Relaxed structures: Ca2PdAl3

One point defect at a time was put into Ca2PdAl3: Al vacancy; Ca vacancy; Al-on-Ca antisite. The perfect cell has 24 atoms. Its lattice was held, and the atoms relaxed.

Ca2PdAl3 (R-3m), relaxed in PBEsol (our DFT code):
{"group": "R-3m", "cell": {"a": 5.53, "c": 13.404}, "sites": [["Al", "9d", 0, 0.5, 0.5], ["Ca", "6c", 0, 0, 0.3741], ["Pd", "3a", 0, 0, 0]]}

Ca2PdAl3 (R-3m), relaxed in optB88-vdW (CP2K):
{"group": "R-3m", "cell": {"a": 5.561, "c": 13.644}, "sites": [["Al", "9d", 0, 0.5, 0.5], ["Ca", "6c", 0, 0, 0.3742], ["Pd", "3a", 0, 0, 0]]}

A neutral Al vacancy in Ca2PdAl3 (R-3m), 24-atom cell, relaxed in r2SCAN (our DFT code):
{"group": "C2/m", "cell": {"a": 11.077, "b": 11.104, "c": 7.842, "beta": 90.2}, "sites": [["Al", "2a", 0, 0, 0], ["Al", "4f", 0.25, 0.25, 0.5], ["Al", "8j", 0.1249, 0.127, 0.7523], ["Al", "8j", 0.1315, 0.3769, 0.7491], ["Ca", "4i", 0.1221, 0, 0.3773], ["Ca", "4i", 0.1233, 0.5, 0.3714], ["Ca", "8j", 0.1249, 0.2524, 0.1259], ["Pd", "4h", 0, 0.2524, 0.5], ["Pd", "4i", 0.2395, 0, 0.0114]]}

A neutral Al vacancy in Ca2PdAl3 (R-3m), 24-atom cell, relaxed in PBEsol (our DFT code):
{"group": "C2/m", "cell": {"a": 10.983, "b": 11.061, "c": 7.794, "beta": 90.57}, "sites": [["Al", "2a", 0, 0, 0], ["Al", "4f", 0.25, 0.25, 0.5], ["Al", "8j", 0.1248, 0.1269, 0.752], ["Al", "8j", 0.1307, 0.3771, 0.7505], ["Ca", "4i", 0.1223, 0, 0.3769], ["Ca", "4i", 0.1231, 0.5, 0.371], ["Ca", "8j", 0.1251, 0.2524, 0.126], ["Pd", "4h", 0, 0.2526, 0.5], ["Pd", "4i", 0.2402, 0, 0.0105]]}

A neutral Al vacancy in Ca2PdAl3 (R-3m), 24-atom cell, relaxed in optB88-vdW (CP2K):
{"group": "C2/m", "cell": {"a": 11.135, "b": 11.123, "c": 7.869, "beta": 90.09}, "sites": [["Al", "2a", 0, 0, 0], ["Al", "4f", 0.25, 0.25, 0.5], ["Al", "8j", 0.1245, 0.1269, 0.2483], ["Al", "8j", 0.13, 0.3773, 0.2486], ["Ca", "4i", 0.1224, 0, 0.6233], ["Ca", "4i", 0.1234, 0.5, 0.6284], ["Ca", "8j", 0.125, 0.2527, 0.8741], ["Pd", "4h", 0, 0.2517, 0.5], ["Pd", "4i", 0.2416, 0, 0.9906]]}

A neutral Ca vacancy in Ca2PdAl3 (R-3m), 24-atom cell, relaxed in r2SCAN (our DFT code):
{"group": "R3m", "cell": {"a": 11.104, "c": 13.549}, "sites": [["Al", "9b", 0.0829, 0.1658, 0.1647], ["Al", "9b", 0.1677, 0.0839, 0.8395], ["Al", "18c", 0.0821, 0.4141, 0.1654], ["Ca", "3a", 0, 0, 0.3835], ["Ca", "9b", 0.0004, 0.5002, 0.6255], ["Ca", "9b", 0.0232, 0.5116, 0.37], ["Pd", "3a", 0, 0, 0.0033], ["Pd", "9b", 0.0133, 0.5067, 0.9986]]}

A neutral Ca vacancy in Ca2PdAl3 (R-3m), 24-atom cell, relaxed in PBEsol (our DFT code):
{"group": "R3m", "cell": {"a": 11.061, "c": 13.404}, "sites": [["Al", "9b", 0.0828, 0.1656, 0.1647], ["Al", "9b", 0.168, 0.084, 0.8382], ["Al", "18c", 0.0824, 0.4141, 0.1659], ["Ca", "3a", 0, 0, 0.3835], ["Ca", "9b", 0.0004, 0.5002, 0.6255], ["Ca", "9b", 0.0212, 0.5106, 0.3702], ["Pd", "3a", 0, 0, 0.0023], ["Pd", "9b", 0.0126, 0.5063, 0.9991]]}

A neutral Ca vacancy in Ca2PdAl3 (R-3m), 24-atom cell, relaxed in optB88-vdW (CP2K):
{"group": "R3m", "cell": {"a": 11.123, "c": 13.644}, "sites": [["Al", "9b", 0.0831, 0.1661, 0.1642], ["Al", "9b", 0.1676, 0.0838, 0.8413], ["Al", "18c", 0.0821, 0.4143, 0.1652], ["Ca", "3a", 0, 0, 0.3846], ["Ca", "9b", 0.0008, 0.5004, 0.6255], ["Ca", "9b", 0.0285, 0.5142, 0.3691], ["Pd", "3a", 0, 0, 0.0048], ["Pd", "9b", 0.0156, 0.5078, 0.9977]]}

A neutral Al-on-Ca antisite in Ca2PdAl3 (R-3m), 24-atom cell, relaxed in r2SCAN (our DFT code):
{"group": "R3m", "cell": {"a": 11.104, "c": 13.549}, "sites": [["Al", "3a", 0, 0, 0.635], ["Al", "9b", 0.0834, 0.1669, 0.1666], ["Al", "9b", 0.1677, 0.0838, 0.8306], ["Al", "18c", 0.0001, 0.2482, 0.5008], ["Ca", "3a", 0, 0, 0.3796], ["Ca", "9b", 0.0047, 0.5024, 0.3727], ["Ca", "9b", 0.1671, 0.3342, 0.9591], ["Pd", "3a", 0, 0, 0.9944], ["Pd", "9b", 0.1699, 0.3398, 0.3331]]}

A neutral Al-on-Ca antisite in Ca2PdAl3 (R-3m), 24-atom cell, relaxed in PBEsol (our DFT code):
{"group": "R3m", "cell": {"a": 11.061, "c": 13.404}, "sites": [["Al", "3a", 0, 0, 0.6331], ["Al", "9b", 0.0833, 0.1667, 0.1667], ["Al", "9b", 0.1675, 0.0838, 0.831], ["Al", "18c", 0.0001, 0.2482, 0.5006], ["Ca", "3a", 0, 0, 0.3795], ["Ca", "9b", 0.0048, 0.5024, 0.3728], ["Ca", "9b", 0.167, 0.334, 0.9591], ["Pd", "3a", 0, 0, 0.9952], ["Pd", "9b", 0.1694, 0.3387, 0.3333]]}

A neutral Al-on-Ca antisite in Ca2PdAl3 (R-3m), 24-atom cell, relaxed in optB88-vdW (CP2K):
{"group": "R3m", "cell": {"a": 11.123, "c": 13.644}, "sites": [["Al", "3a", 0, 0, 0.6354], ["Al", "9b", 0.0832, 0.1664, 0.1662], ["Al", "9b", 0.1683, 0.0841, 0.8322], ["Al", "18c", 0.0843, 0.4174, 0.1668], ["Ca", "3a", 0, 0, 0.3805], ["Ca", "9b", 0.0066, 0.5033, 0.3723], ["Ca", "9b", 0.1671, 0.3342, 0.959], ["Pd", "3a", 0, 0, 0.9953], ["Pd", "9b", 0.1684, 0.3367, 0.3331]]}
